Relaxed structures: HfCoSn

One point defect at a time was put into HfCoSn: Hf-on-Co antisite (10-fold site); Co-on-Hf antisite. The perfect cell has 36 atoms. Its lattice was held, and the atoms relaxed.

HfCoSn (P-62c), relaxed in PBEsol:
{"group": "P-62c", "cell": {"a": 7.028, "c": 7.054}, "sites": [["Co", "2b", 0, 0, 0.25], ["Co", "4f", "1/3", "2/3", 0.0348], ["Hf", "6h", 0.0089, 0.6069, 0.75], ["Sn", "6g", 0, 0.2675, 0]]}

A neutral Hf-on-Co antisite (10-fold site) in HfCoSn (P-62c), 36-atom cell, relaxed in PBEsol:
36
Lattice="7.0285 0 0 -3.5142 6.0869 0 0 0 14.1072" pbc="T T T"
Co 3.514 2.029 0.2
Co 0 0 1.672
Hf -1.371 2.419 1.68
Hf 2.105 3.691 1.68
Hf -0.734 6.064 1.68
Co 3.514 2.029 3.218
Sn 5.226 0.098 3.481
Sn 0.986 1.512 3.481
Sn 4.331 4.477 3.481
Hf 0 4.058 3.725
Co 0 0 5.353
Hf 2.809 0.161 5.391
Hf 5.484 2.352 5.391
Hf 2.249 3.573 5.391
Co 0 4.058 6.758
Sn 0.904 1.645 7.106
Sn -2.541 4.481 7.106
Sn 1.637 6.047 7.106
Co 3.514 2.029 7.345
Co 0 0 8.849
Hf -1.342 2.454 8.865
Hf 2.06 3.697 8.865
Hf -0.718 6.022 8.865
Co 3.514 2.029 10.328
Sn 5.146 0.002 10.59
Sn 0.943 1.629 10.59
Sn 4.453 4.455 10.59
Co 0 4.058 10.854
Co 0 0 12.319
Hf 2.798 0.065 12.329
Hf 5.573 2.391 12.329
Hf 2.171 3.631 12.329
Co 0 4.058 13.968
Sn 0.931 1.629 14.059
Sn -2.569 4.466 14.059
Sn 1.638 6.078 14.059

A neutral Hf-on-Co antisite (10-fold site) in HfCoSn (P-62c), 36-atom cell, relaxed in r2SCAN (doubtful: this method may have relaxed the cell to another structure than the given one):
36
Lattice="7.0582 0 0 -3.5291 6.1126 0 0 0 14.2397" pbc="T T T"
Co 3.529 2.038 0.249
Co 0 0 1.68
Hf -1.38 2.426 1.715
Hf 2.119 3.705 1.715
Hf -0.739 6.095 1.715
Co 3.529 2.038 3.222
Sn 5.247 0.066 3.482
Sn 0.963 1.535 3.482
Sn 4.377 4.511 3.482
Hf 0 4.075 3.98
Co 0 0 5.395
Hf 2.779 0.299 5.448
Hf 5.41 2.257 5.448
Hf 2.399 3.556 5.448
Co 0 4.075 6.53
Sn 0.858 1.694 7.174
Sn -2.491 4.523 7.174
Sn 1.633 6.008 7.174
Co 3.529 2.038 7.39
Co 0 0 8.941
Hf -1.373 2.434 8.975
Hf 2.108 3.706 8.975
Hf -0.734 6.085 8.975
Co 3.529 2.038 10.399
Sn 0.94 1.639 10.702
Sn -2.579 4.479 10.702
Sn 1.639 6.107 10.702
Co 0 4.075 10.915
Co 0 0 12.443
Hf 2.808 0.076 12.459
Hf 5.588 2.393 12.459
Hf 2.191 3.643 12.459
Co 0 4.075 14.07
Sn 0.935 1.639 14.199
Sn -2.577 4.484 14.199
Sn 1.642 6.102 14.199

A neutral Co-on-Hf antisite in HfCoSn (P-62c), 36-atom cell, spin-polarized, relaxed in PBEsol:
36
Lattice="7.0285 0 0 -3.5142 6.0869 0 0 0 14.1072" pbc="T T T"
Sn 5.151 0.065 0.056
Sn 0.861 1.657 0.051
Sn 4.511 4.327 0.148
Co 3.449 2.006 0.264
Co -1.175 2.361 1.763
Hf 1.969 3.712 1.763
Co 3.53 6.043 1.763
Hf -0.728 6.064 1.763
Co 3.449 2.006 3.263
Sn 4.511 4.327 3.379
Sn 5.151 0.065 3.471
Sn 0.861 1.657 3.476
Co 0.026 4.103 3.783
Hf 2.779 0.051 5.235
Hf 2.181 3.642 5.242
Co 3.519 6.075 5.207
Hf 5.578 2.405 5.269
Co 0.007 4.066 6.769
Sn 5.154 0.004 7.028
Sn 0.939 1.629 7.026
Sn -2.575 4.476 7.025
Co 3.515 2.036 7.301
Co 0 0.01 8.817
Hf -1.35 2.455 8.817
Hf 2.08 3.698 8.817
Hf -0.72 6.045 8.817
Co 3.515 2.036 10.333
Sn 5.154 0.004 10.606
Sn 0.939 1.629 10.608
Sn -2.575 4.476 10.609
Co 0.007 4.066 10.865
Hf 2.779 0.051 12.399
Hf 5.578 2.405 12.365
Hf 2.181 3.642 12.393
Co 3.519 6.075 12.427
Co 0.026 4.103 13.851

A neutral Co-on-Hf antisite in HfCoSn (P-62c), 36-atom cell, spin-polarized, relaxed in r2SCAN (doubtful):
36
Lattice="7.0582 0 0 -3.5291 6.1126 0 0 0 14.2397" pbc="T T T"
Sn 5.175 0.046 0.046
Sn 0.891 1.642 0.047
Co 3.488 2.03 0.029
Sn 4.514 4.389 0.101
Hf 2.799 0.002 1.78
Co -1.183 2.486 1.78
Hf 2.037 3.719 1.78
Co 3.551 6.06 1.78
Sn 5.175 0.046 3.514
Sn 0.891 1.642 3.513
Co 3.488 2.03 3.531
Sn 4.514 4.389 3.459
Co 0.017 4.095 3.748
Hf 2.776 0.006 5.299
Hf 5.651 2.411 5.319
Hf 2.147 3.693 5.302
Co 3.526 6.106 5.268
Co 0 4.079 7.024
Sn 5.186 0.001 7.1
Sn 0.93 1.618 7.101
Sn 4.458 4.499 7.095
Co 3.524 2.039 7.196
Co 7.055 0.001 8.9
Hf -1.39 2.423 8.9
Hf 2.121 3.703 8.9
Hf -0.744 6.1 8.9
Co 3.524 2.039 10.603
Sn 5.186 0.001 10.699
Sn 0.93 1.618 10.699
Sn 4.458 4.499 10.704
Co 0 4.079 10.775
Hf 2.776 0.006 12.501
Hf 5.651 2.411 12.48
Hf 2.147 3.693 12.498
Co 3.526 6.106 12.531
Co 0.017 4.095 14.051
